Relaxed structures from a DFT study of Si on Se's site in ZnSe (F-43m)

They can include metastable forms and reference structures, such as a clean host or a free molecule. Learned potentials proposed many of the starting structures, and made any amorphous part.

A periodic cell (Se63SiZn64, charge +3, atomic moments summing to 0.5 μB), relaxed in r2SCAN:
128
Lattice="-11.333 0 11.333 0 11.333 11.333 -11.333 11.333 0" pbc="T T T"
Zn -5.652 8.471 2.834
Zn -3.082 5.907 3.121
Zn -8.164 11.002 3.176
Zn -11.546 14.415 3.382
Se -4.231 4.17 4.261
Se -7.069 7.056 4.26
Se -9.935 9.888 4.287
Se -12.771 12.676 4.349
Zn -5.646 5.634 5.664
Zn -8.494 8.448 5.696
Zn -14.147 8.499 5.676
Zn -2.837 8.464 5.654
Zn -16.979 11.334 5.672
Zn -5.664 11.305 5.659
Zn -11.291 11.313 5.774
Zn -14.162 14.155 5.778
Zn -8.455 14.152 5.773
Zn -11.293 17.039 5.788
Se -7.046 4.172 7.068
Se -9.941 7.042 7.109
Se -4.243 7.048 7.081
Se -12.73 9.882 7.123
Se -7.078 9.89 7.079
Se -15.574 12.72 7.132
Se -9.885 12.742 7.131
Se -12.719 15.581 7.122
Zn -8.239 5.833 8.282
Zn -2.97 11.195 8.342
Zn -16.98 8.501 8.51
Zn -5.662 8.472 8.491
Zn -14.132 11.314 8.536
Zn -8.461 11.311 8.526
Zn -16.947 14.159 8.546
Zn -11.308 14.164 8.549
Zn -5.656 14.16 8.516
Zn -14.139 17.013 8.529
Zn -8.475 17 8.531
Zn -11.333 19.859 8.529
Zn -11.32 8.493 8.552
Se -10.016 4.016 9.941
Se -12.748 7.039 9.935
Se -15.553 9.889 9.94
Se -9.897 9.903 9.931
Se -4.268 9.881 9.913
Se -12.724 12.734 9.938
Se -7.059 12.741 9.925
Se -15.546 15.58 9.941
Se -9.887 15.581 9.938
Se -12.723 18.43 9.938
Se -7.066 7.062 9.958
Se -18.386 12.715 9.951
Zn -2.954 14.028 11.2
Zn -11.246 5.749 11.287
Zn -8.487 8.523 11.348
Zn -11.306 11.329 11.349
Zn -5.676 11.305 11.33
Zn -8.491 14.144 11.341
Zn -19.476 14.302 11.344
Zn -11.318 16.989 11.343
Zn -5.699 16.982 11.339
Zn -16.877 17.057 11.345
Zn -8.528 19.818 11.327
Zn -14.108 19.887 11.333
Zn -14.125 8.503 11.354
Zn -16.915 11.327 11.359
Zn -14.12 14.163 11.35
Si -10.61 2.467 11.734
Se -12.392 3.843 12.571
Se -15.566 7.059 12.726
Se -18.391 9.895 12.728
Se -4.257 12.733 12.75
Se -12.674 21.364 12.723
Se -9.888 7.066 12.758
Se -12.728 9.905 12.758
Se -7.063 9.898 12.765
Se -15.539 12.738 12.767
Se -9.896 12.732 12.762
Se -12.726 15.579 12.767
Se -7.081 15.572 12.753
Se -18.299 15.675 12.837
Se -9.903 18.415 12.757
Se -15.513 18.474 12.772
Zn -2.844 11.326 14.145
Zn -5.697 14.145 14.145
Zn -11.332 19.841 14.12
Zn -11.309 8.518 14.152
Zn -14.136 11.312 14.182
Zn -8.486 11.321 14.169
Zn -11.322 14.144 14.166
Zn -16.9 14.162 14.185
Zn -14.131 17.009 14.168
Zn -8.493 16.989 14.165
Zn -19.788 17.071 14.201
Zn -16.965 19.849 14.187
Se -12.678 7.055 15.59
Se -15.575 9.891 15.575
Se -9.889 9.886 15.579
Se -12.738 12.732 15.587
Se -7.062 12.73 15.586
Se -18.397 12.796 15.591
Se -15.554 15.605 15.595
Se -9.906 15.571 15.572
Se -18.376 18.44 15.619
Se -12.728 18.449 15.571
Se -15.547 21.261 15.598
Se -21.149 15.645 15.688
Zn -11.329 16.992 16.944
Zn -11.329 11.291 16.962
Zn -14.168 14.147 16.967
Zn -8.511 14.139 16.957
Zn -16.967 17.009 17.018
Zn -19.802 19.854 17.028
Se -12.745 9.867 18.373
Se -9.905 12.709 18.375
Se -15.623 12.755 18.368
Se -18.375 15.6 18.448
Se -12.777 15.613 18.361
Se -15.562 18.425 18.431
Se -18.385 21.264 18.442
Se -21.207 18.458 18.472
Zn -11.466 14.057 19.624
Zn -8.499 11.329 19.821
Zn -14.169 16.993 19.819
Se -12.926 12.693 21.031
Se -15.579 15.605 21.258
Se -18.401 18.435 21.267
Se -21.248 21.309 21.28
Zn -11.424 11.446 22.495

A periodic cell (Se63SiZn64, charge +2), relaxed in r2SCAN:
128
Lattice="-11.333 0 11.333 0 11.333 11.333 -11.333 11.333 0" pbc="T T T"
Zn -2.768 0.04 2.804
Zn -5.612 8.419 2.807
Zn -2.864 5.627 2.922
Zn -8.175 11.017 3.118
Se -4.238 4.169 4.248
Se -7.068 7.05 4.235
Se -9.939 9.893 4.243
Se -12.617 12.793 4.208
Zn -5.638 5.622 5.631
Zn -2.84 8.444 5.62
Zn -14.138 8.523 5.649
Zn -8.501 8.467 5.647
Zn -5.69 11.289 5.625
Zn -16.966 11.344 5.66
Zn -11.313 11.361 5.699
Zn -14.071 14.159 5.657
Zn -8.449 14.186 5.779
Zn -11.337 17.097 5.801
Se -7.059 4.172 7.063
Se -4.255 7.043 7.064
Se -9.945 7.056 7.07
Se -12.707 9.906 7.084
Se -7.094 9.879 7.063
Se -15.509 12.742 7.059
Se -9.884 12.742 7.109
Se -12.722 15.586 7.111
Zn -8.181 5.934 8.19
Zn -3.011 11.188 8.304
Zn -16.972 8.506 8.5
Zn -11.318 8.509 8.529
Zn -5.677 8.457 8.485
Zn -14.118 11.33 8.504
Zn -8.474 11.314 8.51
Zn -5.679 14.142 8.478
Zn -16.89 14.153 8.482
Zn -11.297 14.175 8.52
Zn -14.145 17.014 8.499
Se -12.71 7.036 9.906
Se -15.521 9.887 9.917
Se -9.9 9.906 9.921
Se -4.294 9.856 9.891
Se -18.309 12.684 9.885
Se -12.717 12.746 9.92
Se -7.072 12.734 9.913
Se -15.545 15.584 9.926
Se -9.888 15.594 9.916
Se -12.732 18.428 9.912
Se -7.08 7.044 9.969
Se -10.138 3.755 10.352
Zn -19.292 14.428 11.124
Zn -2.993 14.081 11.158
Zn -14.113 8.473 11.333
Zn -2.796 8.529 11.31
Zn -11.316 11.331 11.34
Zn -5.686 11.294 11.317
Zn -14.115 14.171 11.332
Zn -8.493 14.16 11.322
Zn -11.322 17.003 11.314
Zn -5.692 17.001 11.317
Zn -11.424 5.678 11.436
Zn -8.531 8.5 11.35
Zn -16.88 11.311 11.354
Zn -16.878 17.035 11.361
Si -10.869 2.343 12.194
Se -12.779 4.004 12.633
Se -15.511 6.998 12.728
Se -18.364 9.877 12.708
Se -7.088 9.886 12.747
Se -9.899 12.741 12.744
Se -4.266 12.708 12.724
Se -12.723 15.59 12.746
Se -7.074 15.572 12.736
Se -9.902 18.417 12.726
Se -12.717 21.3 12.702
Se -9.915 7.038 12.759
Se -12.719 9.89 12.75
Se -15.522 12.742 12.762
Se -18.293 15.66 12.848
Se -15.523 18.464 12.765
Zn -5.675 14.131 14.126
Zn -11.327 14.15 14.146
Zn -8.491 16.994 14.133
Zn -11.342 19.828 14.09
Zn -11.309 8.495 14.172
Zn -14.126 11.303 14.177
Zn -8.493 11.325 14.159
Zn -16.88 14.153 14.199
Zn -14.127 17.011 14.162
Zn -19.784 17.086 14.224
Zn -16.947 19.882 14.169
Zn -22.225 14.202 14.447
Se -15.586 9.882 15.549
Se -9.903 15.575 15.55
Se -12.72 7.027 15.56
Se -9.895 9.898 15.579
Se -12.732 12.739 15.582
Se -7.072 12.733 15.575
Se -18.422 12.801 15.571
Se -15.533 15.605 15.604
Se -12.718 18.436 15.57
Se -18.35 18.476 15.607
Se -15.522 21.299 15.573
Se -21.111 15.76 15.792
Zn -8.525 14.14 16.946
Zn -11.336 16.96 16.945
Zn -11.337 11.299 16.976
Zn -14.146 14.148 17.003
Zn -16.961 17.026 17.007
Zn -19.796 19.868 17.02
Se -15.658 12.743 18.324
Se -12.763 9.857 18.357
Se -9.91 12.726 18.392
Se -18.373 15.627 18.444
Se -12.718 15.58 18.417
Se -15.543 18.444 18.411
Se -18.38 21.279 18.435
Se -21.218 18.503 18.483
Zn -8.523 11.316 19.818
Zn -11.464 13.988 19.76
Zn -19.815 17.032 19.849
Zn -14.162 16.996 19.805
Zn -11.331 8.572 19.883
Se -13.028 12.649 21.01
Se -15.638 15.617 21.185
Se -18.413 18.463 21.26
Se -21.303 21.38 21.316
Zn -11.499 11.561 22.591
Zn -19.888 19.864 22.626

A periodic cell (Se26SiZn27, charge +2), relaxed in r2SCAN:
54
Lattice="-8.4998 0 8.4998 0 8.4998 8.4998 -8.4998 8.4998 0" pbc="T T T"
Zn -2.785 0.079 2.835
Zn -2.834 5.534 2.93
Zn -5.405 8.059 3.112
Se -9.775 9.942 4.246
Se -4.238 4.085 4.29
Se -7.118 6.935 4.336
Zn -3.062 8.396 5.47
Zn -5.556 5.593 5.642
Zn -5.692 0.055 5.726
Zn -11.358 5.705 5.667
Zn -8.464 8.504 5.726
Zn -5.7 11.343 5.717
Zn -0.025 5.79 5.803
Zn -11.241 11.285 5.752
Se -4.304 7.011 7.097
Se -9.906 7.072 7.096
Se -7.07 9.909 7.121
Se -9.894 12.762 7.134
Se -12.737 9.907 7.208
Se -7.248 3.922 7.283
Zn -2.993 11.252 8.358
Zn -8.53 5.697 8.53
Zn -5.7 8.472 8.526
Zn -8.497 11.328 8.53
Zn -5.763 14.186 8.483
Zn -11.236 14.265 8.518
Zn -11.276 8.478 8.562
Zn -13.867 11.483 8.655
Si -7.864 2.39 9.216
Se -9.825 3.976 9.787
Se -12.673 6.928 9.914
Se -7.094 7.038 9.939
Se -4.275 9.888 9.911
Se -7.091 12.742 9.928
Se -9.846 15.723 9.895
Se -9.9 9.899 9.956
Se -12.629 12.91 10.04
Zn -8.505 8.464 11.344
Zn -11.297 11.326 11.341
Zn -5.72 11.282 11.305
Zn -8.544 14.168 11.259
Zn -14.112 14.302 11.423
Zn -16.738 11.467 11.587
Se -12.917 9.953 12.613
Se -9.949 7.009 12.723
Se -9.947 12.799 12.737
Se -7.112 9.888 12.759
Se -12.698 15.717 12.81
Se -15.501 12.943 12.915
Zn -8.667 11.229 14.058
Se -10.235 9.857 15.308
Se -12.804 12.808 15.568
Se -15.638 15.739 15.693
Zn -8.689 8.795 16.86

A periodic cell (Se63SiZn64, charge +2), relaxed in r2SCAN:
128
Lattice="-11.333 0 11.333 0 11.333 11.333 -11.333 11.333 0" pbc="T T T"
Zn -5.683 8.459 2.824
Zn -3.128 5.907 3.129
Zn -8.203 11.005 3.141
Zn -11.521 14.406 3.358
Se -4.258 4.155 4.269
Se -7.088 7.038 4.255
Se -9.941 9.866 4.287
Se -12.766 12.672 4.345
Zn -2.851 8.457 5.646
Zn -5.71 11.291 5.622
Zn -5.688 5.613 5.683
Zn -8.512 8.411 5.711
Zn -14.152 8.502 5.668
Zn -16.992 11.338 5.679
Zn -11.292 11.301 5.768
Zn -14.171 14.135 5.774
Zn -8.462 14.147 5.766
Zn -11.3 17.03 5.77
Se -7.074 4.154 7.081
Se -9.928 6.994 7.138
Se -4.261 7.036 7.064
Se -12.732 9.878 7.124
Se -7.103 9.876 7.065
Se -15.597 12.727 7.149
Se -9.892 12.737 7.13
Se -12.729 15.576 7.11
Zn -3.024 11.188 8.306
Zn -8.512 0.04 8.548
Zn -8.401 5.616 8.451
Zn -5.703 8.44 8.476
Zn -17.003 8.513 8.505
Zn -11.323 8.465 8.54
Zn -0.012 8.53 8.519
Zn -14.148 11.311 8.531
Zn -8.476 11.297 8.523
Zn -5.661 14.146 8.506
Zn -11.322 14.161 8.54
Zn -14.153 17.01 8.51
Zn -8.495 17.003 8.519
Zn -17.001 14.146 8.587
Se -10.045 3.999 9.865
Se -12.755 7.034 9.939
Se -7.096 7.023 9.928
Se -15.574 9.897 9.942
Se -9.904 9.886 9.929
Se -4.3 9.851 9.886
Se -12.734 12.732 9.931
Se -7.075 12.73 9.918
Se -15.545 15.578 9.927
Se -9.905 15.58 9.927
Se -12.74 18.426 9.92
Se -18.452 12.791 10.042
Zn -11.232 5.673 11.234
Zn -2.89 13.996 11.186
Zn -14.134 8.501 11.34
Zn -8.485 8.489 11.338
Zn -2.762 8.581 11.319
Zn -11.312 11.323 11.337
Zn -5.675 11.294 11.314
Zn -16.959 11.351 11.333
Zn -8.509 14.137 11.328
Zn -14.131 14.165 11.345
Zn -11.337 16.994 11.328
Zn -5.713 16.958 11.311
Zn -16.853 17.093 11.311
Zn -8.567 19.829 11.3
Si -10.456 2.36 11.751
Zn -19.534 14.189 11.791
Se -12.302 3.747 12.521
Se -9.896 7.034 12.737
Se -15.592 7.051 12.716
Se -18.413 9.886 12.71
Se -4.258 12.724 12.735
Se -7.104 15.566 12.744
Se -9.924 18.412 12.744
Se -12.661 21.39 12.674
Se -12.735 9.899 12.752
Se -7.072 9.89 12.752
Se -15.547 12.735 12.761
Se -9.908 12.727 12.756
Se -12.735 15.581 12.758
Se -15.495 18.5 12.758
Se -18.191 15.762 12.878
Zn -11.309 8.491 14.126
Zn -2.831 11.316 14.122
Zn -5.71 14.127 14.125
Zn -11.355 19.865 14.083
Zn -14.155 11.303 14.177
Zn -8.497 11.304 14.161
Zn -11.336 14.144 14.16
Zn -16.874 14.178 14.196
Zn -14.131 17.024 14.159
Zn -8.521 16.984 14.158
Zn -19.763 17.085 14.204
Zn -16.96 19.856 14.179
Se -12.699 7.043 15.578
Se -15.6 9.874 15.559
Se -9.909 9.877 15.569
Se -12.748 12.723 15.577
Se -7.081 12.721 15.576
Se -18.425 12.797 15.553
Se -15.542 15.622 15.602
Se -9.921 15.564 15.572
Se -18.378 18.475 15.635
Se -12.724 18.462 15.559
Se -15.551 21.274 15.597
Se -21.141 15.652 15.689
Zn -11.34 11.287 16.968
Zn -14.181 14.137 16.966
Zn -8.532 14.122 16.969
Zn -16.979 17.015 17.015
Zn -11.337 17 16.951
Zn -19.812 19.879 17.044
Se -15.673 12.741 18.321
Se -12.809 15.618 18.334
Se -12.768 9.855 18.358
Se -9.932 12.703 18.384
Se -18.387 15.598 18.444
Se -15.577 18.439 18.429
Se -21.225 18.457 18.46
Se -18.411 21.298 18.463
Zn -11.507 14.077 19.641
Zn -14.184 16.992 19.816
Se -12.983 12.65 20.95
Se -15.576 15.576 21.256
Se -18.42 18.432 21.26
Se -21.286 21.302 21.262
Zn -11.388 11.574 22.469

A periodic cell (Se26SiZn27, charge +4), relaxed in r2SCAN:
54
Lattice="-8.4998 0 8.4998 0 8.4998 8.4998 -8.4998 8.4998 0" pbc="T T T"
Zn -2.843 5.583 2.856
Zn -0.392 3.135 3.145
Zn -5.332 8.266 3.09
Se -4.338 4.233 4.241
Se -7.121 7.171 4.159
Se -10.006 9.87 4.254
Zn -2.867 2.865 5.615
Zn -5.721 5.752 5.578
Zn -8.492 8.567 5.645
Zn -0.047 5.665 5.668
Zn -2.85 8.475 5.755
Zn -5.797 11.365 5.79
Se -7.196 4.34 6.983
Se -9.869 7.017 6.977
Se -4.34 7.079 7.097
Se -12.796 9.879 7.08
Se -7.178 9.912 7.142
Se -10.008 12.763 7.062
Zn -5.389 3.359 8.006
Zn -0.383 8.204 8.204
Zn -11.28 8.235 8.358
Zn -8.603 11.391 8.446
Zn -8.53 5.695 8.538
Zn -2.852 5.727 8.469
Zn -5.729 8.514 8.514
Zn -2.948 11.318 8.521
Zn -5.796 14.064 8.487
Si -12.699 10.037 9.784
Se -9.961 4.229 9.859
Se -12.762 6.962 9.864
Se -7.175 7.116 9.921
Se -10.167 9.914 9.909
Se -4.338 9.919 9.914
Se -7.181 12.692 9.922
Se -12.778 12.762 9.964
Se -9.997 15.59 9.961
Zn -2.965 8.533 11.308
Zn -5.735 11.32 11.324
Zn -8.495 14.199 11.266
Zn -5.829 5.761 11.392
Zn -8.605 8.425 11.406
Zn -11.29 11.49 11.614
Se -7.184 9.905 12.716
Se -10.012 7.045 12.785
Se -15.623 12.729 12.77
Se -9.86 12.862 12.822
Se -12.813 15.585 12.754
Se -12.754 9.981 12.882
Zn -5.831 8.45 14.087
Zn -8.534 11.291 14.143
Zn -11.435 14.174 14.168
Se -9.961 9.973 15.595
Se -12.799 12.75 15.593
Se -15.629 15.564 15.603

A periodic cell (Se63SiZn64, charge +1, atomic moments summing to 0.6 μB), relaxed in r2SCAN:
128
Lattice="-11.333 0 11.333 0 11.333 11.333 -11.333 11.333 0" pbc="T T T"
Zn -5.677 5.675 0.001
Zn -2.847 5.678 2.84
Zn -11.324 8.498 2.828
Zn -5.66 8.494 2.846
Se -4.245 4.237 4.243
Se -12.716 12.714 4.222
Se -7.075 7.066 4.251
Se -9.896 9.909 4.252
Zn -2.818 2.847 5.655
Zn -5.661 5.658 5.667
Zn -14.164 8.5 5.665
Zn -8.473 8.486 5.673
Zn -2.829 8.482 5.665
Zn -11.303 11.31 5.687
Zn -5.627 11.297 5.705
Zn -8.473 14.16 5.7
Zn -11.336 17.01 5.685
Se -7.084 4.233 7.085
Se -9.919 7.08 7.076
Se -4.247 7.066 7.083
Se -12.745 9.913 7.083
Se -7.076 9.898 7.098
Se -15.563 12.738 7.067
Se -9.907 12.744 7.089
Se -12.74 15.57 7.083
Zn -8.498 5.676 8.473
Zn -17.001 8.499 8.504
Zn -11.326 8.504 8.501
Zn -5.667 8.474 8.503
Zn -0.009 8.495 8.495
Zn -14.152 11.332 8.507
Zn -8.49 11.329 8.506
Zn -2.868 11.299 8.463
Zn -16.973 14.165 8.474
Zn -11.321 14.163 8.508
Zn -5.666 14.165 8.505
Zn -14.166 16.992 8.497
Zn -8.498 17.007 8.515
Se -9.966 4.243 9.9
Se -12.75 7.086 9.909
Se -7.09 7.055 9.924
Se -15.579 9.918 9.915
Se -9.913 9.913 9.916
Se -4.26 9.9 9.913
Se -18.405 12.694 9.908
Se -12.741 12.745 9.918
Se -7.081 12.748 9.917
Se -15.584 15.566 9.921
Se -9.911 15.58 9.919
Se -12.747 18.401 9.912
Zn -8.217 3.109 11.042
Zn -11.345 5.706 11.348
Zn -19.84 8.525 11.343
Zn -14.164 8.503 11.335
Zn -8.492 8.509 11.327
Zn -2.832 8.492 11.309
Zn -11.325 11.333 11.336
Zn -5.67 11.331 11.325
Zn -14.146 14.165 11.335
Zn -8.497 14.165 11.333
Zn -2.859 14.163 11.313
Zn -16.976 17.007 11.333
Zn -11.325 16.998 11.333
Zn -16.967 11.305 11.376
Se -12.76 4.252 12.728
Se -15.583 7.083 12.746
Se -9.911 7.091 12.748
Se -12.744 9.912 12.747
Se -7.08 9.913 12.748
Se -9.913 12.748 12.749
Se -4.251 12.745 12.742
Se -7.082 15.581 12.747
Se -9.911 18.417 12.747
Se -12.737 21.253 12.732
Se -18.416 9.928 12.78
Se -15.563 12.745 12.754
Se -18.405 15.568 12.799
Se -12.744 15.583 12.751
Se -15.574 18.415 12.751
Si -21.457 12.481 12.965
Zn -2.848 11.314 14.138
Zn -11.366 2.926 14.206
Zn -8.512 5.704 14.18
Zn -11.335 8.507 14.171
Zn -5.665 8.506 14.161
Zn -14.153 11.322 14.176
Zn -8.501 11.334 14.159
Zn -19.774 11.416 14.225
Zn -16.951 14.129 14.204
Zn -11.329 14.164 14.163
Zn -5.671 14.164 14.156
Zn -14.152 17 14.165
Zn -8.498 16.998 14.16
Se -12.741 7.068 15.579
Se -15.57 9.901 15.588
Se -9.91 9.913 15.579
Se -7.081 12.746 15.575
Se -12.746 12.75 15.581
Se -21.221 15.584 15.6
Se -15.571 15.593 15.586
Se -9.915 15.583 15.577
Se -18.405 18.418 15.584
Se -12.744 18.426 15.577
Se -15.577 21.247 15.578
Se -18.35 12.75 15.654
Zn -8.498 8.503 16.997
Zn -11.34 11.324 16.987
Zn -5.669 11.333 16.985
Zn -14.165 14.162 16.997
Zn -8.499 14.166 16.979
Zn -16.995 17 17.007
Zn -11.331 17.001 16.984
Se -12.75 9.902 18.407
Se -9.918 12.746 18.397
Se -15.582 12.754 18.418
Se -18.41 15.595 18.432
Se -12.753 15.595 18.402
Se -21.24 18.417 18.421
Se -15.582 18.421 18.417
Se -18.409 21.251 18.413
Zn -8.538 11.305 19.798
Zn -11.37 14.134 19.781
Zn -14.172 17.001 19.831
Se -12.817 12.755 21.184
Se -15.594 15.595 21.247
Se -18.424 18.436 21.261
Se -21.272 21.262 21.251
Zn -11.379 11.428 22.599

A periodic cell (Se63SiZn64, charge +1, atomic moments summing to 0.6 μB), relaxed in r2SCAN:
128
Lattice="-11.333 0 11.333 0 11.333 11.333 -11.333 11.333 0" pbc="T T T"
Zn -8.509 8.509 0.014
Zn -2.856 5.677 2.835
Zn -11.325 8.527 2.828
Zn -5.664 8.495 2.86
Zn -0.249 3.077 3.079
Se -4.244 4.232 4.242
Se -12.748 12.692 4.248
Se -7.08 7.068 4.256
Se -9.888 9.92 4.258
Zn -2.849 2.833 5.68
Zn -5.661 5.659 5.667
Zn -14.166 8.501 5.663
Zn -8.485 8.492 5.676
Zn -2.83 8.477 5.663
Zn -11.292 11.302 5.697
Zn -5.63 11.302 5.706
Zn -8.463 14.137 5.715
Zn -11.336 17.008 5.687
Se -7.087 4.238 7.081
Se -9.922 7.084 7.08
Se -4.248 7.068 7.083
Se -12.755 9.918 7.087
Se -7.079 9.903 7.096
Se -15.594 12.738 7.093
Se -9.914 12.748 7.099
Se -12.744 15.565 7.077
Zn -5.673 2.849 8.505
Zn -8.491 5.681 8.478
Zn -2.835 5.659 8.496
Zn -17.004 8.504 8.502
Zn -11.331 8.504 8.5
Zn -5.669 8.483 8.503
Zn -0.028 8.496 8.499
Zn -14.16 11.334 8.513
Zn -8.493 11.326 8.509
Zn -2.874 11.302 8.462
Zn -11.331 14.165 8.519
Zn -5.672 14.166 8.501
Zn -8.504 17.006 8.518
Se -9.945 4.259 9.892
Se -12.762 7.091 9.914
Se -7.089 7.069 9.923
Se -15.59 9.921 9.922
Se -9.92 9.915 9.919
Se -4.261 9.904 9.914
Se -18.446 12.725 9.945
Se -12.748 12.747 9.923
Se -7.086 12.752 9.918
Se -15.582 15.57 9.922
Se -9.917 15.584 9.922
Se -12.755 18.402 9.916
Zn -8.482 2.924 11.286
Zn -11.321 5.709 11.315
Zn -5.654 5.674 11.326
Zn -14.168 8.511 11.338
Zn -8.498 8.508 11.329
Zn -2.84 8.495 11.321
Zn -11.33 11.335 11.339
Zn -5.68 11.327 11.325
Zn -2.886 14.142 11.294
Zn -14.159 14.164 11.344
Zn -8.504 14.166 11.336
Zn -11.334 16.999 11.341
Zn -5.687 17.007 11.337
Zn -16.988 11.32 11.364
Si -21.071 12.513 12.582
Se -12.759 4.24 12.698
Se -15.59 7.084 12.748
Se -4.268 12.749 12.745
Se -7.09 15.585 12.75
Se -12.747 21.264 12.723
Se -9.92 7.091 12.752
Se -18.425 9.925 12.776
Se -12.751 9.916 12.752
Se -7.088 9.915 12.752
Se -15.58 12.748 12.759
Se -9.918 12.75 12.751
Se -18.411 15.578 12.769
Se -12.749 15.582 12.754
Se -15.583 18.416 12.755
Se -9.921 18.42 12.754
Zn -2.868 11.304 14.125
Zn -8.487 5.703 14.151
Zn -11.337 8.512 14.169
Zn -5.672 8.503 14.165
Zn -14.161 11.333 14.174
Zn -8.508 11.335 14.163
Zn -19.795 11.428 14.237
Zn -16.976 14.161 14.19
Zn -11.334 14.166 14.168
Zn -5.687 14.166 14.163
Zn -14.155 17.007 14.167
Zn -8.507 17.001 14.167
Se -12.74 7.059 15.573
Se -15.569 9.903 15.59
Se -9.919 9.915 15.584
Se -12.751 12.75 15.584
Se -7.091 12.747 15.58
Se -21.2 15.57 15.591
Se -15.574 15.597 15.586
Se -9.92 15.583 15.582
Se -18.419 18.42 15.591
Se -12.742 18.437 15.573
Se -15.589 21.251 15.585
Se -18.348 12.754 15.653
Zn -8.507 8.508 16.999
Zn -11.341 11.333 16.994
Zn -5.683 11.334 16.991
Zn -14.167 14.166 16.996
Zn -8.51 14.166 16.99
Zn -16.996 17.003 17.002
Zn -11.333 17.01 16.986
Se -12.755 9.904 18.404
Se -9.925 12.749 18.41
Se -15.584 12.758 18.417
Se -18.416 15.6 18.431
Se -12.758 15.599 18.399
Se -21.249 18.417 18.423
Se -15.587 18.426 18.417
Se -18.424 21.252 18.42
Zn -8.528 11.322 19.817
Zn -11.359 14.165 19.796
Zn -14.172 17.004 19.825
Se -12.82 12.761 21.177
Se -15.601 15.602 21.246
Se -18.427 18.435 21.258
Se -21.271 21.263 21.263
Zn -11.403 11.438 22.615

A periodic cell (Se26SiZn27, charge +1, atomic moments summing to 0.5 μB), relaxed in r2SCAN:
54
Lattice="-8.4998 0 8.4998 0 8.4998 8.4998 -8.4998 8.4998 0" pbc="T T T"
Zn -5.687 5.701 0.015
Zn -8.487 5.73 2.819
Zn -2.856 5.674 2.837
Zn -0.288 3.143 3.103
Se -4.251 4.226 4.241
Se -7.052 7.101 4.253
Se -9.921 9.87 4.25
Zn -5.659 5.678 5.648
Zn -2.859 2.852 5.675
Zn -11.336 5.696 5.664
Zn -0.022 5.683 5.683
Zn -8.454 8.492 5.692
Zn -2.835 8.452 5.664
Zn -5.635 11.313 5.707
Se -7.125 4.265 7.043
Se -9.929 7.108 7.083
Se -4.257 7.056 7.083
Se -12.788 9.895 7.118
Se -7.078 9.919 7.098
Se -9.921 12.727 7.074
Zn -5.638 2.985 8.416
Zn -8.492 5.721 8.48
Zn -2.826 5.682 8.48
Zn -11.326 8.508 8.535
Zn -5.664 8.502 8.492
Zn -8.501 11.342 8.511
Zn -2.894 11.323 8.451
Si -15.386 9.69 9.742
Se -9.934 4.244 9.856
Se -12.758 7.096 9.935
Se -7.09 7.098 9.915
Se -9.925 9.927 9.926
Se -4.27 9.922 9.903
Se -12.749 12.761 9.929
Se -7.096 12.764 9.918
Se -9.916 15.615 9.88
Zn -5.666 5.721 11.312
Zn -8.504 8.527 11.333
Zn -2.872 8.493 11.28
Zn -5.693 11.343 11.316
Zn -11.325 11.352 11.349
Zn -14.123 8.605 11.396
Se -9.906 7.056 12.734
Se -7.098 9.927 12.745
Se -9.92 12.805 12.723
Se -12.759 15.604 12.747
Se -12.69 9.931 12.802
Se -15.538 12.755 12.767
Zn -5.705 8.506 14.145
Zn -8.543 11.356 14.113
Se -9.977 9.94 15.511
Se -12.771 12.796 15.59
Se -15.606 15.606 15.589
Zn -8.566 8.627 16.932
